Relaxed structures: TeO3

Hydrostatic pressure was applied to TeO3. The atoms and the lattice relaxed at each pressure.

TeO3 (R-3c), at 2 GPa, relaxed in r2SCAN (VASP):
{"group": "R-3c", "cell": {"a": 4.894, "c": 13.046}, "sites": [["O", "18e", 0, 0.36, 0.75], ["Te", "6b", 0, 0, 0]]}

TeO3 (R-3c), at 2 GPa, relaxed in PBEsol (VASP):
{"group": "R-3c", "cell": {"a": 4.916, "c": 13.125}, "sites": [["O", "18e", 0, 0.3536, 0.75], ["Te", "6b", 0, 0, 0]]}

TeO3 (R-3c), at 4 GPa, relaxed in r2SCAN (VASP):
{"group": "R-3c", "cell": {"a": 4.856, "c": 13.035}, "sites": [["O", "18e", 0, 0.3559, 0.25], ["Te", "6b", 0, 0, 0]]}

TeO3 (R-3c), at 4 GPa, relaxed in PBEsol (VASP):
{"group": "R-3c", "cell": {"a": 4.872, "c": 13.112}, "sites": [["O", "18e", 0, 0.3492, 0.25], ["Te", "6b", 0, 0, 0]]}

TeO3 (R-3c), at 8 GPa, relaxed in r2SCAN (VASP):
{"group": "R-3c", "cell": {"a": 4.789, "c": 13.008}, "sites": [["O", "18e", 0, 0.3491, 0.75], ["Te", "6b", 0, 0, 0]]}

TeO3 (R-3c), at 8 GPa, relaxed in PBEsol (VASP):
{"group": "R-3c", "cell": {"a": 4.799, "c": 13.083}, "sites": [["O", "18e", 0, 0.3418, 0.25], ["Te", "6b", 0, 0, 0]]}
